Relaxed structures: Al3As2PO12

A uniaxial stress strained Al3As2PO12 along [001]. Positive strain is tensile. Indices refer to the conventional cell of the ordered crystal (C2). On the hexagonal axes of the simpler crystal in which P and As aren't told apart, [001] is of the type <0001>. The atoms and the rest of the lattice relaxed, so that the only stress is the imposed one.

Al3As2PO12 (C2), -1.6% uniaxial strain along [001], relaxed in PBE (VASP):
{"group": "C2", "cell": {"a": 8.827, "b": 5.179, "c": 11.175, "beta": 90.34}, "sites": [["Al", "2a", 0, 0.4575, 0], ["Al", "4c", 0.2348, 0.7697, 0.6628], ["As", "4c", 0.2299, 0.7657, 0.1686], ["O", "4c", 0.0584, 0.6492, 0.1228], ["O", "4c", 0.0699, 0.6435, 0.5976], ["O", "4c", 0.1222, 0.2949, 0.4452], ["O", "4c", 0.1498, 0.2606, 0.9503], ["O", "4c", 0.1963, 0.0813, 0.7188], ["O", "4c", 0.2011, 0.0716, 0.219], ["P", "2b", 0, 0.4693, 0.5]]}

Al3As2PO12 (C2), -0.8% uniaxial strain along [001], relaxed in PBE (VASP):
{"group": "C2", "cell": {"a": 8.815, "b": 5.166, "c": 11.266, "beta": 90.35}, "sites": [["Al", "2a", 0, 0.4583, 0], ["Al", "4c", 0.2353, 0.7693, 0.6626], ["As", "4c", 0.2303, 0.7655, 0.1686], ["O", "4c", 0.0588, 0.6493, 0.1222], ["O", "4c", 0.0707, 0.644, 0.5966], ["O", "4c", 0.1219, 0.2949, 0.4448], ["O", "4c", 0.1492, 0.2606, 0.9494], ["O", "4c", 0.1966, 0.0808, 0.7193], ["O", "4c", 0.2015, 0.0717, 0.2192], ["P", "2b", 0, 0.4696, 0.5]]}

Al3As2PO12 (C2), +0.8% uniaxial strain along [001], relaxed in PBE (VASP):
{"group": "C2", "cell": {"a": 8.788, "b": 5.142, "c": 11.447, "beta": 90.35}, "sites": [["Al", "2b", 0, 0.46, 0.5], ["Al", "4c", 0.2363, 0.7684, 0.1624], ["As", "4c", 0.2311, 0.7648, 0.6686], ["O", "4c", 0.0597, 0.6495, 0.621], ["O", "4c", 0.0722, 0.6452, 0.0948], ["O", "4c", 0.1211, 0.2952, 0.944], ["O", "4c", 0.1481, 0.2609, 0.4476], ["O", "4c", 0.1969, 0.0793, 0.2205], ["O", "4c", 0.2022, 0.0713, 0.7201], ["P", "2a", 0, 0.4706, 0]]}

Al3As2PO12 (C2), +1.6% uniaxial strain along [001], relaxed in PBE (VASP):
{"group": "C2", "cell": {"a": 8.778, "b": 5.131, "c": 11.538, "beta": 90.36}, "sites": [["Al", "2a", 0, 0.4609, 0], ["Al", "4c", 0.2368, 0.768, 0.6623], ["As", "4c", 0.2316, 0.7645, 0.1687], ["O", "4c", 0.0602, 0.6498, 0.1203], ["O", "4c", 0.0732, 0.6459, 0.5937], ["O", "4c", 0.1205, 0.2955, 0.4434], ["O", "4c", 0.1473, 0.2611, 0.9466], ["O", "4c", 0.1971, 0.0784, 0.721], ["O", "4c", 0.2026, 0.0709, 0.2206], ["P", "2b", 0, 0.4711, 0.5]]}

Al3As2PO12 (C2), +1.6% uniaxial strain along [001], other dimensions held, relaxed in PBE (VASP):
{"group": "C2", "cell": {"a": 8.801, "b": 5.154, "c": 11.538, "beta": 90.35}, "sites": [["Al", "2a", 0, 0.4618, 0], ["Al", "4c", 0.2374, 0.7676, 0.6624], ["As", "4c", 0.2321, 0.7638, 0.1687], ["O", "4c", 0.0612, 0.6501, 0.1199], ["O", "4c", 0.0746, 0.6468, 0.5929], ["O", "4c", 0.1193, 0.2976, 0.4424], ["O", "4c", 0.1467, 0.2627, 0.9463], ["O", "4c", 0.1971, 0.076, 0.7218], ["O", "4c", 0.2029, 0.0682, 0.2214], ["P", "2b", 0, 0.4726, 0.5]]}
